Relaxed structures: Ba2Mg17

One point defect at a time was put into Ba2Mg17: Mg vacancy (10-fold site); Mg vacancy (12-fold site); Ba vacancy. The perfect cell has 38 atoms. Its lattice was held, and the atoms relaxed.

A neutral Mg vacancy (10-fold site) in Ba2Mg17 (R-3m), 38-atom cell, relaxed in r2SCAN:
{"group": "C2/m", "cell": {"a": 18.415, "b": 10.632, "c": 12.022, "beta": 120.7}, "sites": [["Ba", "4i", 0.0801, 0, 0.74], ["Ba", "4i", 0.0822, 0.5, 0.2374], ["Mg", "2a", 0, 0, 0], ["Mg", "4e", 0.25, 0.25, 0], ["Mg", "4f", 0.25, 0.25, 0.5], ["Mg", "4i", 0.1734, 0, 0.5199], ["Mg", "4i", 0.1737, 0.5, 0.0168], ["Mg", "4i", 0.2018, 0, 0.1028], ["Mg", "4i", 0.2038, 0.5, 0.6044], ["Mg", "8j", 0.0762, 0.2586, 0.4798], ["Mg", "8j", 0.0772, 0.2486, 0.9797], ["Mg", "8j", 0.1021, 0.3568, 0.7447], ["Mg", "8j", 0.1036, 0.1462, 0.2503], ["Mg", "8j", 0.2491, 0.211, 0.7493]]}

A neutral Mg vacancy (10-fold site) in Ba2Mg17 (R-3m), 38-atom cell, relaxed in PBEsol:
{"group": "C2/m", "cell": {"a": 18.263, "b": 10.544, "c": 11.952, "beta": 120.62}, "sites": [["Ba", "4i", 0.0803, 0, 0.7411], ["Ba", "4i", 0.0828, 0.5, 0.2384], ["Mg", "2a", 0, 0, 0], ["Mg", "4e", 0.25, 0.25, 0], ["Mg", "4f", 0.25, 0.25, 0.5], ["Mg", "4i", 0.1719, 0, 0.5202], ["Mg", "4i", 0.1733, 0.5, 0.0182], ["Mg", "4i", 0.2015, 0, 0.1021], ["Mg", "4i", 0.2021, 0.5, 0.6026], ["Mg", "8j", 0.0755, 0.2587, 0.4788], ["Mg", "8j", 0.0765, 0.2503, 0.9789], ["Mg", "8j", 0.1006, 0.3562, 0.7443], ["Mg", "8j", 0.1026, 0.1474, 0.2503], ["Mg", "8j", 0.249, 0.2082, 0.7491]]}

A neutral Mg vacancy (12-fold site) in Ba2Mg17 (R-3m), 38-atom cell, relaxed in r2SCAN:
{"group": "C2", "cell": {"a": 18.415, "b": 10.632, "c": 12.022, "beta": 120.7}, "sites": [["Ba", "4c", 0.1694, 0.0006, 0.5099], ["Ba", "4c", 0.1698, 0.4995, 0.0099], ["Mg", "2a", 0, 0.2925, 0], ["Mg", "2a", 0, 0.7078, 0], ["Mg", "2b", 0, 0.2103, 0.5], ["Mg", "4c", 0.0004, 0.249, 0.2502], ["Mg", "4c", 0.0018, 0.7504, 0.7461], ["Mg", "4c", 0.0482, 0.9993, 0.1474], ["Mg", "4c", 0.0501, 0.4956, 0.6482], ["Mg", "4c", 0.0745, 0.5016, 0.2309], ["Mg", "4c", 0.0776, 0.0014, 0.734], ["Mg", "4c", 0.1415, 0.6452, 0.502], ["Mg", "4c", 0.1447, 0.8541, 0.0008], ["Mg", "4c", 0.1449, 0.1456, 0.0005], ["Mg", "4c", 0.1454, 0.3548, 0.5], ["Mg", "4c", 0.1712, 0.7528, 0.2731], ["Mg", "4c", 0.1739, 0.2497, 0.2713], ["Mg", "4c", 0.1739, 0.2507, 0.7706], ["Mg", "4c", 0.1746, 0.7476, 0.7747], ["Mg", "4c", 0.25, 0.0002, 0.2504]]}

A neutral Mg vacancy (12-fold site) in Ba2Mg17 (R-3m), 38-atom cell, relaxed in PBEsol:
{"group": "C2", "cell": {"a": 18.263, "b": 10.544, "c": 11.952, "beta": 120.62}, "sites": [["Ba", "4c", 0.1693, 0.4995, 0.0085], ["Ba", "4c", 0.1694, 0.001, 0.5084], ["Mg", "2a", 0, 0.2947, 0], ["Mg", "2a", 0, 0.706, 0], ["Mg", "2b", 0, 0.2085, 0.5], ["Mg", "4c", 0.0004, 0.249, 0.2502], ["Mg", "4c", 0.0014, 0.7506, 0.7445], ["Mg", "4c", 0.0485, 0.9992, 0.1483], ["Mg", "4c", 0.0504, 0.4961, 0.649], ["Mg", "4c", 0.0752, 0.5017, 0.2301], ["Mg", "4c", 0.0768, 0.0004, 0.7288], ["Mg", "4c", 0.1424, 0.6472, 0.5028], ["Mg", "4c", 0.1458, 0.8529, 0.9998], ["Mg", "4c", 0.146, 0.1465, 0.9997], ["Mg", "4c", 0.1466, 0.3539, 0.5001], ["Mg", "4c", 0.1721, 0.7515, 0.274], ["Mg", "4c", 0.1745, 0.2511, 0.272], ["Mg", "4c", 0.1748, 0.2489, 0.7713], ["Mg", "4c", 0.1751, 0.7491, 0.7747], ["Mg", "4c", 0.2497, 0.0001, 0.2499]]}

A neutral Ba vacancy in Ba2Mg17 (R-3m), 38-atom cell, relaxed in r2SCAN:
{"group": "R3m", "cell": {"a": 10.632, "c": 31.009}, "sites": [["Ba", "3a", 0, 0, 0.3298], ["Ba", "3a", 0, 0, 0.6703], ["Ba", "3a", 0, 0, 0.8308], ["Mg", "3a", 0, 0, 0.052], ["Mg", "3a", 0, 0, 0.4511], ["Mg", "3a", 0, 0, 0.5488], ["Mg", "3a", 0, 0, 0.9522], ["Mg", "9b", 0.0006, 0.5003, 0.077], ["Mg", "9b", 0.1678, 0.3357, 0.7567], ["Mg", "9b", 0.1679, 0.3357, 0.9096], ["Mg", "9b", 0.1686, 0.3372, 0.5825], ["Mg", "9b", 0.1698, 0.3397, 0.0824], ["Mg", "9b", 0.1717, 0.3435, 0.2577], ["Mg", "18c", 0.0001, 0.2907, 0.9999], ["Mg", "18c", 0.0397, 0.3698, 0.1666]]}

A neutral Ba vacancy in Ba2Mg17 (R-3m), 38-atom cell, relaxed in PBEsol:
{"group": "R3m", "cell": {"a": 10.544, "c": 30.858}, "sites": [["Ba", "3a", 0, 0, 0.1687], ["Ba", "3a", 0, 0, 0.3303], ["Ba", "3a", 0, 0, 0.6695], ["Mg", "3a", 0, 0, 0.0479], ["Mg", "3a", 0, 0, 0.4509], ["Mg", "3a", 0, 0, 0.5491], ["Mg", "3a", 0, 0, 0.9474], ["Mg", "9b", 0.0016, 0.5008, 0.9233], ["Mg", "9b", 0.0045, 0.5023, 0.7509], ["Mg", "9b", 0.0054, 0.5027, 0.4237], ["Mg", "9b", 0.0066, 0.5033, 0.2511], ["Mg", "9b", 0.009, 0.5045, 0.0752], ["Mg", "9b", 0.1669, 0.3338, 0.91], ["Mg", "18c", 0, 0.2929, 0.0001], ["Mg", "18c", 0.0035, 0.2998, 0.5002]]}
